Relaxed structures: CrSb2

In CrSb2, the spins of the Cr atoms were started parallel, alternating in sign from one plane of Cr to the next, or absent. The atoms, the lattice and the sizes of the moments relaxed in each state.

CrSb2 (I4/mcm), spins ferromagnetic, relaxed in PBEsol (VASP):
{"group": "I4/mcm", "cell": {"a": 6.415, "c": 5.659}, "sites": [["Cr", "4a", 0, 0, 0.25], ["Sb", "8h", 0.16, 0.34, 0]]}

CrSb2 (I4/mcm), spins alternating (001) planes, relaxed in PBEsol (VASP):
{"group": "I4/mcm", "cell": {"a": 6.379, "c": 5.518}, "sites": [["Cr", "4a", 0, 0, 0.25], ["Sb", "8h", 0.161, 0.339, 0.5]]}

CrSb2 (I4/mcm), spins alternating (100) planes, relaxed in PBEsol (VASP):
{"group": "I4/mcm", "cell": {"a": 6.385, "c": 5.606}, "sites": [["Cr", "4a", 0, 0, 0.25], ["Sb", "8h", 0.1606, 0.3394, 0]]}

CrSb2 (started in I4/mcm), spins alternating (110) planes, relaxed in PBEsol (VASP):
{"group": "Fmmm", "cell": {"a": 5.633, "b": 9.069, "c": 9.073}, "sites": [["Cr", "8f", 0.25, 0.25, 0.25], ["Sb", "8h", 0, 0.1606, 0.5], ["Sb", "8i", 0, 0, 0.1603]]}

CrSb2 (I4/mcm), no spin, relaxed in PBEsol (VASP):
{"group": "I4/mcm", "cell": {"a": 6.377, "c": 5.521}, "sites": [["Cr", "4a", 0, 0, 0.25], ["Sb", "8h", 0.161, 0.339, 0]]}
